MgCd3S3Se (Fmmm)

This crystal was modelled from Cd4S3Se (Pmmm; itself made from CdS by substitution) by replacing 25% of the Cd by Mg in an ordered pattern, then rearranging the Mg and Cd atoms into a pattern of space group Fmmm.

How was it computed?
Structure relaxed by HSE06 in the program VASP. Relaxed separately: r2SCAN (VASP) and the machine-learned potential MACE-MPA-0.

Computing times, on virtual CPUs of a shared Intel Xeon server
Method | k-points | One run
HSE06 (VASP) | 2×2×2 | 7.3 min on 16 CPUs
r2SCAN (VASP) | 6×6×6 | 5 min on 8 CPUs
SCAN+rVV10 (VASP) | 6×6×6 | 6.9 min on 6 CPUs
MACE-MPA-0 | n/a | under 1 s on 1 CPU
One run is the wall time to compute the 16-atom cell from scratch, at fixed geometry with those k-points, plus any analysis of its bands, orbitals and charges, which differs between methods. Semilocal runs correct the energies, forces and stresses of HSE06 (VASP) for a coarse k-mesh, and a single run's time leaves them out.

The formation energy's elemental references include the S8 molecule. The HSE06 k-mesh is coarse, which can put its gap about 0.1 eV off.

Where are the atoms?
data_MgCd3S3Se
_symmetry_space_group_name_H-M 'Fmmm'
_symmetry_Int_Tables_number 69
_cell_length_a 7.702
_cell_length_b 10.954
_cell_length_c 15.449
_cell_angle_alpha 90
_cell_angle_beta 90
_cell_angle_gamma 90
loop_
_atom_site_label
_atom_site_fract_x
_atom_site_fract_y
_atom_site_fract_z
S1 0 0.2409 0.1268
S2 0.25 0 0.25
Se1 0.2444 0 0
Cd1 0.25 0.25 0
Mg1 0 0 0.1337
Cd2 0 0 0.3727
Cd3 0.25 0.25 0.25

What does the calculation predict?
Band gap (eV): HSE06 gives 1.01, r2SCAN gives 0.54
Formation energy (eV/atom): HSE06 gives −0.815, r2SCAN gives −0.907, MACE-MPA-0 gives −0.704
Volume per atom (Å³): HSE06 gives 20.37, r2SCAN gives 20.41, MACE-MPA-0 gives 20.92
Bulk modulus (GPa): MACE-MPA-0 gives 67

In HSE06 the conduction edge is mainly Cd s. Local-orbital WC in the program SIESTA disagrees on the band gap, giving 0.00 eV. PBEsol in the program VASP disagrees on the band gap, giving 0.00 eV.

What is known of its stability?
At 0 K, MACE-MPA-0 finds no imaginary vibration in a supercell of 64 atoms.